Computed properties of Cu5Hg (P3m1)

This crystal was derived from Ag5Hg (P3m1; itself made from Ag by substitution) by replacing Ag by Cu.

Structure relaxed by PBE in the program VASP. Relaxed separately: the machine-learned potential PET-OMAD-S.

Computing times, on virtual CPUs of a shared server
Method | k-points | One run
PBE (VASP) | 12×12×1 | 3.1 min on 2 CPUs
PET-OMAD-S | n/a | under 1 s on 1 CPU
One run is the wall time to compute the 12-atom cell from scratch, at fixed geometry with those k-points, plus any analysis of its bands, orbitals and charges, which differs between methods.

A machine-learned potential finds that this structure, once disturbed, distorts and gains at least 120 meV per atom. The density of states is a broadened average over interpolated bands, and can be 20% or more from the value at the Fermi level itself.

data_Cu5Hg
_symmetry_space_group_name_H-M 'P3m1'
_symmetry_Int_Tables_number 156
_cell_length_a 2.769
_cell_length_b 2.769
_cell_length_c 25.453
_cell_angle_alpha 90
_cell_angle_beta 90
_cell_angle_gamma 120
loop_
_atom_site_label
_atom_site_fract_x
_atom_site_fract_y
_atom_site_fract_z
Cu1 0 0 0.9865
Cu2 0.3333 0.6667 0.0636
Cu3 0.6667 0.3333 0.2536
Cu4 0 0 0.3297
Cu5 0 0 0.5197
Cu6 0.6667 0.3333 0.5968
Cu7 0 0 0.6749
Cu8 0 0 0.8306
Cu9 0.3333 0.6667 0.7528
Cu10 0.6667 0.3333 0.9085
Hg1 0 0 0.1586
Hg2 0.3333 0.6667 0.4246

At 0 K, PET-OMAD-S finds no imaginary vibration at the zone centre. In PBE it is unstable against its elements.

Method | Formation energy (eV/atom) | Volume per atom (Å³) | Bulk modulus (GPa) | Density of states within 0.4 eV of E_F (states/eV per atom)
PBE | 0.199 | 14.09 | n/a | 0.31
PET-OMAD-S | 0.175 | 13.19 | 132 | n/a

It has no band gap in PBE.